Relaxed structures: Sc2BiSb

The Bi and Sb atoms of Sc2BiSb were arranged in different patterns on the sites that they share. All patterns used one cell of 16 atoms with 8 of these sites, and the atoms and the lattice relaxed.

Sc2BiSb (P3m1), P3m1 order with 25% unlike pairs, relaxed in r2SCAN (VASP):
{"group": "P3m1", "cell": {"a": 4.214, "c": 13.854}, "sites": [["Bi", "1a", 0, 0, 0.0019], ["Bi", "1b", "1/3", "2/3", 0.7477], ["Sb", "1a", 0, 0, 0.4982], ["Sb", "1c", "2/3", "1/3", 0.2522], ["Sc", "1b", "1/3", "2/3", 0.1279], ["Sc", "1b", "1/3", "2/3", 0.378], ["Sc", "1c", "2/3", "1/3", 0.6172], ["Sc", "1c", "2/3", "1/3", 0.8769]]}

Sc2BiSb (P3m1), P3m1 order with 25% unlike pairs, relaxed in PBEsol (VASP):
{"group": "P3m1", "cell": {"a": 4.153, "c": 13.724}, "sites": [["Bi", "1a", 0, 0, 0.9979], ["Bi", "1b", "1/3", "2/3", 0.2526], ["Sb", "1a", 0, 0, 0.5021], ["Sb", "1c", "2/3", "1/3", 0.7474], ["Sc", "1b", "1/3", "2/3", 0.6218], ["Sc", "1b", "1/3", "2/3", 0.8712], ["Sc", "1c", "2/3", "1/3", 0.123], ["Sc", "1c", "2/3", "1/3", 0.3839]]}

Sc2BiSb (P63/mmc), relaxed in PBEsol (VASP):
{"group": "P6_3/mmc", "cell": {"a": 4.158, "c": 13.68}, "sites": [["Bi", "2d", "1/3", "2/3", 0.75], ["Sb", "2a", 0, 0, 0], ["Sc", "4f", "1/3", "2/3", 0.1194]]}

Sc2BiSb (P-6m2), relaxed in PBEsol (VASP):
{"group": "P-6m2", "cell": {"a": 4.154, "c": 27.446}, "sites": [["Bi", "1c", "1/3", "2/3", 0], ["Bi", "1d", "1/3", "2/3", 0.5], ["Bi", "2g", 0, 0, 0.1275], ["Sb", "2g", 0, 0, 0.3754], ["Sb", "2i", "2/3", "1/3", 0.2528], ["Sc", "2h", "1/3", "2/3", 0.1908], ["Sc", "2h", "1/3", "2/3", 0.3155], ["Sc", "2i", "2/3", "1/3", 0.0651], ["Sc", "2i", "2/3", "1/3", 0.4346]]}

Sc2BiSb (P3m1), P3m1 order with 12% unlike pairs, relaxed in r2SCAN (VASP):
{"group": "P3m1", "cell": {"a": 4.214, "c": 27.706}, "sites": [["Bi", "1a", 0, 0, 0.2512], ["Bi", "1a", 0, 0, 0.9969], ["Bi", "1b", "1/3", "2/3", 0.124], ["Bi", "1c", "2/3", "1/3", 0.3784], ["Sb", "1a", 0, 0, 0.5031], ["Sb", "1a", 0, 0, 0.7488], ["Sb", "1b", "1/3", "2/3", 0.626], ["Sb", "1c", "2/3", "1/3", 0.8717], ["Sc", "1b", "1/3", "2/3", 0.314], ["Sc", "1b", "1/3", "2/3", 0.4438], ["Sc", "1b", "1/3", "2/3", 0.8085], ["Sc", "1b", "1/3", "2/3", 0.9337], ["Sc", "1c", "2/3", "1/3", 0.059], ["Sc", "1c", "2/3", "1/3", 0.1887], ["Sc", "1c", "2/3", "1/3", 0.5635], ["Sc", "1c", "2/3", "1/3", 0.6887]]}

Sc2BiSb (P3m1), P3m1 order with 12% unlike pairs, relaxed in PBEsol (VASP):
{"group": "P3m1", "cell": {"a": 4.155, "c": 27.435}, "sites": [["Bi", "1a", 0, 0, 0.2514], ["Bi", "1a", 0, 0, 0.9964], ["Bi", "1b", "1/3", "2/3", 0.1239], ["Bi", "1c", "2/3", "1/3", 0.3789], ["Sb", "1a", 0, 0, 0.5036], ["Sb", "1a", 0, 0, 0.7486], ["Sb", "1b", "1/3", "2/3", 0.6261], ["Sb", "1c", "2/3", "1/3", 0.8711], ["Sc", "1b", "1/3", "2/3", 0.3143], ["Sc", "1b", "1/3", "2/3", 0.4445], ["Sc", "1b", "1/3", "2/3", 0.8081], ["Sc", "1b", "1/3", "2/3", 0.9331], ["Sc", "1c", "2/3", "1/3", 0.0588], ["Sc", "1c", "2/3", "1/3", 0.1888], ["Sc", "1c", "2/3", "1/3", 0.5637], ["Sc", "1c", "2/3", "1/3", 0.6888]]}
